Monoclinic Rb2Fe2Ta4O13 from first principles

The starting structure is that of K2Fe2Nb4O13 (C2/m), with K replaced by Rb, and Nb replaced by Ta.

Method
VASP relaxed the atoms and the lattice in PBE+U, with PBE PAW potentials (O, Fe_pv, Rb_sv, Ta_pv), a 520 eV cutoff, Gaussian smearing of 0.05 eV, U = 5.3 eV on Fe d and 6×6×3 k-points along the computed cell's own vectors. r2SCAN was run once at that geometry, with no U, from the same starting spins. The spins are collinear and spin–orbit coupling is left out, so no moment has an orbital part. An atom's moment is the part within a sphere round it, so the atoms' moments needn't add up to the cell's. In a test, such moments on V to Ni lay typically 0.2 to 0.4 μB from measured ordered moments. In a test, a search of spin orders like the one below ended with antiparallel spins for three in four known antiferromagnets, and with parallel ones for seven in eight ferromagnets.

Computing times, on virtual CPUs of a shared server
Method | k-points | Work | Runs | Total CPU time
PBE+U (VASP) | 6×6×3 | 1 cell of 21 atoms, relaxed | 4 | 5.8 h
r2SCAN (VASP) | 6×6×3 | 1 cell of 21 atoms, fixed geometry | 1 | 2.4 h
A total includes any relaxation, mostly from another method's geometry, and further runs for band edges, spin states, other properties or references, whose cells and meshes can differ.

The PBE+U formation energy is against the pure elements, each relaxed by the same method but with no U on Fe. It includes the fitted corrections of Wang et al. (2021) that the Materials Project uses: −0.687 eV for each O and −2.256 eV for each Fe. In a test on known compounds, such values lay typically 0.05 eV per atom from measured enthalpies, and over 0.18 in one case of ten. It doesn't show whether the crystal is stable against other compounds.

Structure
The crystal is monoclinic (C2/m). Its 21-atom cell in JSON:
{"lattice_angstrom": [[0.0, -3.946, 0.0], [-8.446, 1.973, 0.0523], [1.8277, 0.0, -9.4049]], "species": ["O", "O", "O", "O", "O", "O", "O", "O", "O", "O", "O", "O", "O", "Fe", "Fe", "Rb", "Rb", "Ta", "Ta", "Ta", "Ta"], "fractional": [[0.6231, 0.2462, 0.6105], [0.3769, 0.7538, 0.3895], [0.0, 0.0, 0.5], [0.7019, 0.4038, 0.9421], [0.2981, 0.5962, 0.0579], [0.1602, 0.3204, 0.4249], [0.8398, 0.6796, 0.5751], [0.0752, 0.1503, 0.7983], [0.778, 0.5559, 0.2596], [0.222, 0.4441, 0.7404], [0.9248, 0.8497, 0.2017], [0.1359, 0.2718, 0.1059], [0.8641, 0.7282, 0.8941], [0.7652, 0.5304, 0.7128], [0.2348, 0.4696, 0.2872], [0.5497, 0.0994, 0.2411], [0.4503, 0.9006, 0.7589], [0.8301, 0.6603, 0.0654], [0.8841, 0.7682, 0.4127], [0.1699, 0.3397, 0.9346], [0.1159, 0.2318, 0.5873]]}

Spin moments in μB, in the same order of atoms:
PBE+U: 0.02 0.02 0.00 0.01 0.01 0.02 0.02 0.00 0.03 0.03 0.00 0.02 0.02 3.74 3.74 0.00 0.00 0.01 0.02 0.01 0.02
r2SCAN: 0.04 0.04 0.00 0.02 0.02 0.05 0.05 0.01 0.06 0.06 0.01 0.04 0.04 3.64 3.64 0.00 0.00 0.00 0.01 0.00 0.01

Results
Property | Method and value
Net spin moment of the 21-atom cell | PBE+U gives 8.00 μB, r2SCAN gives 8.00 μB
Formation energy | PBE+U gives −2.881 eV/atom
Volume | PBE+U gives 14.91 Å³ per atom

In PBE+U the state given has parallel spins, and a gap at the computed k-points. Its spins started with sizes of 5 μB on Fe. The crystal was first relaxed from a start with parallel spins, and one other pattern of signs was then tried at that geometry. The first state is the one given. The other had antiparallel spins that cancel, and lay within 1 meV per atom of Fe of it, above or below. So small a difference leaves the true order open. The relaxation kept the symmetry of the atoms and their starting spins. Any distortions of under 0.02 Å were then averaged out.